Crystal record: CeMoSi (P4/nmm)

CeMoSi was modelled from CeFeSi (P4/nmm) by replacing Fe by Mo.

How was it computed?
We optimised the atoms and lattice with plane-wave PBEsol in VASP, keeping the symmetry. We then ran r2SCAN+rVV10 (VASP) on the result. For comparison we relaxed it with the machine-learned potential MACE-MPA-0.

Computing times, on virtual CPUs of a shared server
Method | k-points | One run
PBEsol (VASP) | 9×9×6 | 96 s on 2 CPUs
r2SCAN+rVV10 (VASP) | 9×9×6 | 13 min on 2 CPUs
MACE-MPA-0 | n/a | under 1 s on 1 CPU
One run is the wall time to compute the 6-atom cell from scratch, at fixed geometry with those k-points, plus any analysis of its bands, orbitals and charges, which differs between methods.

A machine-learned potential finds that this structure, once disturbed, distorts and gains at least 29 meV per atom. The density of states is a broadened average over interpolated bands, and can be 20% or more from the value at the Fermi level itself.

What does the calculation predict?
Method | Formation energy (eV/atom) | Volume per atom (Å³) | Density of states at E_F (states/eV per atom)
PBEsol | −0.372 | 19.38 | 2.27
MACE-MPA-0 | −0.413 | 20.16 | n/a
r2SCAN+rVV10 | n/a | n/a | 1.90

It has no band gap in PBEsol, and the states at the Fermi level are mainly Ce f.

What is known of its stability?
At 0 K, MACE-MPA-0 finds a vibration that is very soft or unstable.

Where are the atoms?
The crystal is tetragonal (P4/nmm). Its primitive cell in extended XYZ format, in Å:
6
Lattice="3.8806 0 0 0 3.8806 0 0 0 7.7209" pbc="T T T"
Si 0 1.94 5.991
Si 1.94 0 1.73
Mo 0 0 0
Mo 1.94 1.94 0
Ce 0 1.94 2.79
Ce 1.94 0 4.931